Relaxed structures: Mo2O3

A uniaxial stress strained Mo2O3 along [11-20]. Positive strain is tensile. The atoms and the rest of the lattice relaxed, so that the only stress is the imposed one.

Mo2O3 (R-3c), relaxed in r2SCAN+SOC:
{"group": "R-3c", "cell": {"a": 4.644, "c": 16.795}, "sites": [["Mo", "12c", 0, 0, 0.1633], ["O", "18e", 0, 0.3334, 0.75]]}

Mo2O3 (R-3c), relaxed in HSE06:
{"group": "R-3c", "cell": {"a": 4.612, "c": 16.67}, "sites": [["Mo", "12c", 0, 0, 0.1636], ["O", "18e", 0, 0.3345, 0.25]]}

Mo2O3 (R-3c), relaxed in HSE12s:
{"group": "R-3c", "cell": {"a": 4.594, "c": 16.608}, "sites": [["Mo", "12c", 0, 0, 0.1635], ["O", "18e", 0, 0.3342, 0.75]]}

Mo2O3 (R-3c), +0.5% uniaxial strain along [11-20], relaxed in r2SCAN:
{"group": "C2/c", "cell": {"a": 8.032, "b": 4.668, "c": 6.197, "beta": 115.58}, "sites": [["Mo", "8f", 0.0868, 0.2499, 0.0103], ["O", "4e", 0, 0.4173, 0.25], ["O", "8f", 0.1668, 0.0826, 0.7499]]}

Mo2O3 (R-3c), +0.5% uniaxial strain along [11-20], relaxed in PBEsol:
{"group": "C2/c", "cell": {"a": 8.01, "b": 4.654, "c": 6.15, "beta": 115.71}, "sites": [["Mo", "8f", 0.0866, 0.2499, 0.0098], ["O", "4e", 0, 0.4166, 0.25], ["O", "8f", 0.1672, 0.0822, 0.7498]]}

Mo2O3 (R-3c), +0.5% uniaxial strain along [11-20], relaxed in r2SCAN+SOC:
{"group": "C2/c", "cell": {"a": 8.032, "b": 4.667, "c": 6.198, "beta": 115.57}, "sites": [["Mo", "8f", 0.0868, 0.2499, 0.0103], ["O", "4e", 0, 0.4174, 0.25], ["O", "8f", 0.1668, 0.0826, 0.7499]]}

Mo2O3 (R-3c), +0.5% uniaxial strain along [11-20], relaxed in HSE06:
{"group": "C2/c", "cell": {"a": 7.982, "b": 4.637, "c": 6.151, "beta": 115.59}, "sites": [["Mo", "8f", 0.0866, 0.25, 0.0095], ["O", "4e", 0, 0.4165, 0.25], ["O", "8f", 0.1672, 0.0821, 0.7497]]}

Mo2O3 (R-3c), +0.5% uniaxial strain along [11-20], relaxed in HSE12s:
{"group": "C2/c", "cell": {"a": 7.946, "b": 4.616, "c": 6.13, "beta": 115.56}, "sites": [["Mo", "8f", 0.0866, 0.25, 0.0094], ["O", "4e", 0, 0.4166, 0.25], ["O", "8f", 0.1672, 0.0822, 0.7497]]}

Mo2O3 (R-3c), +1% uniaxial strain along [11-20], relaxed in r2SCAN+SOC:
{"group": "C2/c", "cell": {"a": 8.02, "b": 4.69, "c": 6.189, "beta": 115.55}, "sites": [["Mo", "8f", 0.0869, 0.2499, 0.0103], ["O", "4e", 0, 0.4181, 0.25], ["O", "8f", 0.1668, 0.0819, 0.7497]]}

Mo2O3 (R-3c), +1% uniaxial strain along [11-20], relaxed in HSE06:
{"group": "C2/c", "cell": {"a": 7.971, "b": 4.66, "c": 6.143, "beta": 115.61}, "sites": [["Mo", "8f", 0.0866, 0.2499, 0.0096], ["O", "4e", 0, 0.4172, 0.25], ["O", "8f", 0.1673, 0.0815, 0.7499]]}

Mo2O3 (R-3c), +1% uniaxial strain along [11-20], relaxed in HSE12s:
{"group": "C2/c", "cell": {"a": 7.936, "b": 4.639, "c": 6.121, "beta": 115.58}, "sites": [["Mo", "8f", 0.0867, 0.2499, 0.0096], ["O", "4e", 0, 0.4173, 0.25], ["O", "8f", 0.1672, 0.0815, 0.7498]]}

Mo2O3 (R-3c), +1.5% uniaxial strain along [11-20], relaxed in r2SCAN:
{"group": "C2/c", "cell": {"a": 8.007, "b": 4.714, "c": 6.18, "beta": 115.55}, "sites": [["Mo", "8f", 0.0869, 0.2498, 0.0104], ["O", "4e", 0, 0.4188, 0.25], ["O", "8f", 0.1669, 0.0812, 0.7497]]}

Mo2O3 (R-3c), +1.5% uniaxial strain along [11-20], relaxed in PBEsol:
{"group": "C2/c", "cell": {"a": 7.985, "b": 4.701, "c": 6.132, "beta": 115.69}, "sites": [["Mo", "8f", 0.0867, 0.2499, 0.0099], ["O", "4e", 0, 0.418, 0.25], ["O", "8f", 0.1673, 0.0807, 0.7498]]}

Mo2O3 (R-3c), +1.5% uniaxial strain along [11-20], relaxed in r2SCAN+SOC:
{"group": "C2/c", "cell": {"a": 8.009, "b": 4.714, "c": 6.179, "beta": 115.54}, "sites": [["Mo", "8f", 0.087, 0.2498, 0.0104], ["O", "4e", 0, 0.4188, 0.25], ["O", "8f", 0.1669, 0.0812, 0.7496]]}

Mo2O3 (R-3c), +1.5% uniaxial strain along [11-20], relaxed in HSE06:
{"group": "C2/c", "cell": {"a": 7.961, "b": 4.683, "c": 6.133, "beta": 115.6}, "sites": [["Mo", "8f", 0.0867, 0.2498, 0.0097], ["O", "4e", 0, 0.4178, 0.25], ["O", "8f", 0.1674, 0.0807, 0.7498]]}

Mo2O3 (R-3c), +1.5% uniaxial strain along [11-20], relaxed in HSE12s:
{"group": "C2/c", "cell": {"a": 7.925, "b": 4.662, "c": 6.112, "beta": 115.57}, "sites": [["Mo", "8f", 0.0867, 0.2498, 0.0097], ["O", "4e", 0, 0.418, 0.25], ["O", "8f", 0.1673, 0.0808, 0.7498]]}

Mo2O3 (R-3c), +1.5% uniaxial strain along [11-20], other dimensions held, relaxed in r2SCAN:
{"group": "C2/c", "cell": {"a": 8.045, "b": 4.714, "c": 6.206, "beta": 115.6}, "sites": [["Mo", "8f", 0.087, 0.2499, 0.0106], ["O", "4e", 0, 0.4189, 0.25], ["O", "8f", 0.1665, 0.0819, 0.7498]]}

Mo2O3 (R-3c), +1.5% uniaxial strain along [11-20], other dimensions held, relaxed in PBEsol:
{"group": "C2/c", "cell": {"a": 8.022, "b": 4.701, "c": 6.16, "beta": 115.73}, "sites": [["Mo", "8f", 0.0868, 0.2499, 0.0101], ["O", "4e", 0, 0.4182, 0.25], ["O", "8f", 0.1669, 0.0816, 0.7498]]}

Mo2O3 (R-3c), +1.5% uniaxial strain along [11-20], other dimensions held, relaxed in r2SCAN+SOC:
{"group": "C2/c", "cell": {"a": 8.044, "b": 4.714, "c": 6.207, "beta": 115.59}, "sites": [["Mo", "8f", 0.087, 0.2499, 0.0106], ["O", "4e", 0, 0.419, 0.25], ["O", "8f", 0.1665, 0.082, 0.7498]]}

Mo2O3 (R-3c), +1.5% uniaxial strain along [11-20], other dimensions held, relaxed in HSE06:
{"group": "C2/c", "cell": {"a": 7.991, "b": 4.683, "c": 6.163, "beta": 115.61}, "sites": [["Mo", "8f", 0.0867, 0.2499, 0.0098], ["O", "4e", 0, 0.418, 0.25], ["O", "8f", 0.167, 0.0815, 0.7498]]}

Mo2O3 (R-3c), +1.5% uniaxial strain along [11-20], other dimensions held, relaxed in HSE12s:
{"group": "C2/c", "cell": {"a": 7.955, "b": 4.662, "c": 6.142, "beta": 115.58}, "sites": [["Mo", "8f", 0.0867, 0.2499, 0.0098], ["O", "4e", 0, 0.4182, 0.25], ["O", "8f", 0.1669, 0.0816, 0.7498]]}
